Computed properties of SrPd2Pb2 (P4/nmm)

This crystal was derived from SrPd2Sn2 (P4/nmm) by replacing Sn by Pb.

The geometry is from r2SCAN (our DFT code, 500 eV cutoff) under symmetry constraints. Values from the hybrid HSE06 (our DFT code), PBEsol (our DFT code) and the machine-learned potential PET-MAD-S 1.6 follow a separate relaxation.

Computing times, on virtual CPUs of a shared AMD EPYC server
Method | k-points | One run
r2SCAN (our DFT code) | 7×7×3 | 66 s on 1 CPU
r2SCAN (VASP) | 7×7×3 | not given
PBEsol (our DFT code) | 7×7×3 | 34 s on 1 CPU
MS2 (VASP) | 7×7×3 | not given
SCAN+rVV10 (VASP) | 7×7×3 | not given
HSE06 (our DFT code) | 7×7×3 | 53 s on 8 CPUs
HISS (our DFT code) | 7×7×3 | 52 s on 8 CPUs
PET-MAD-S 1.6 | n/a | under 1 s on 1 CPU
One run is the wall time to compute the 10-atom cell from scratch, at fixed geometry with those k-points, plus any analysis of its bands, orbitals and charges, which differs between methods.

A machine-learned potential finds that this structure, once disturbed, distorts and gains at least 15 meV per atom. HSE06 tends to make a metal's bands too wide and its moments too large, so a GGA is often nearer to measurement. The density of states is a broadened average over interpolated bands, and can be 20% or more from the value at the Fermi level itself.

Tetragonal, P4/nmm (No. 129, origin choice 1), with a = 4.780 Å, c = 10.987 Å
Sr 2c (1/2, 0, 0.2408)
Pd 2a (0, 0, 0), 2c (0, 1/2, 0.3665)
Pb 2b (0, 0, 1/2), 2c (0, 1/2, 0.1201)

Property | Method and value
Formation energy (eV/atom) | r2SCAN gives −0.563, HSE06 gives −0.626, PBEsol gives −0.482, PET-MAD-S 1.6 gives −0.548
Volume per atom (Å³) | r2SCAN gives 25.10, HSE06 gives 25.16, PBEsol gives 24.48, PET-MAD-S 1.6 gives 25.26
Density of states at E_F (states/eV per atom) | r2SCAN gives 0.53, HSE06 gives 0.46, PBEsol gives 0.55
Highest phonon at Γ (cm⁻¹) | HSE06 gives 151, PBEsol gives 164, PET-MAD-S 1.6 gives 154

It has no band gap in r2SCAN, and the states at the Fermi level are mainly Pb p and Pd d. It has none in HSE06 or HISS either.

At 0 K, PBEsol finds it unstable, with imaginary vibration at the zone centre (down to 35i cm⁻¹).